Monoclinic InB3P2Sb2 from first principles

InB3P2Sb2 was built from InGa3P2Sb2 (C2; itself made from GaP by substitution) by replacing Ga by B.

Structure relaxed by r2SCAN in our DFT code. Also run on that structure: the hybrid HSE06 (VASP). Relaxed separately: PBEsol (our DFT code).

Computing times, on virtual CPUs of a shared Intel Xeon server
Method | k-points | One run
r2SCAN (our DFT code) | 5×5×5 | 3.8 min on 1 CPU
PBEsol (our DFT code) | 5×5×5 | 86 s on 1 CPU
HSE06 (VASP) | 3×3×3 | not given
revPBE0 (our DFT code) | 3×3×3 | 2 min on 1 CPU
One run is the wall time to compute the 8-atom cell from scratch, at fixed geometry with those k-points, plus any analysis of its bands, orbitals and charges, which differs between methods. Semilocal runs correct the energies, forces and stresses of HSE06 (VASP) and revPBE0 (our DFT code) for a coarse k-mesh, and a single run's time leaves them out.

Spin-orbit coupling is left out of the properties listed below, though the crystal holds Sb. The formation energy's elemental references include orthorhombic P. The HSE06 k-mesh is coarse, which can put its gap about 0.05 eV off.

Band gap (eV): r2SCAN gives 0.16, HSE06 gives 0.56, PBEsol gives 0.02
Formation energy (eV/atom): r2SCAN gives 0.163, PBEsol gives 0.203
Volume per atom (Å³): r2SCAN gives 17.75, PBEsol gives 17.39
Bulk modulus (GPa): PBEsol gives 103

The r2SCAN gap is so narrow that the bands may be crossed or inverted. revPBE0 typically makes a semiconductor's gap 0.6 eV too wide. The hybrid revPBE0 in our DFT code disagrees on the band gap, giving 1.22 eV.

At 0 K, r2SCAN finds no imaginary vibration at the zone centre. In r2SCAN it is unstable against its elements.

The crystal is monoclinic, C2 (No. 5), with a = 11.360 Å, b = 5.247 Å, c = 5.285 Å, β = 115.6°. Its sites are P 4c (0.1397, 0.469, 0.426); B 4c (0.2503, 0.245, 0.298), 2b (0, 0.298, 1/2); In 2a (0, 0.700, 0); Sb 4c (0.1346, 0.036, 0.852).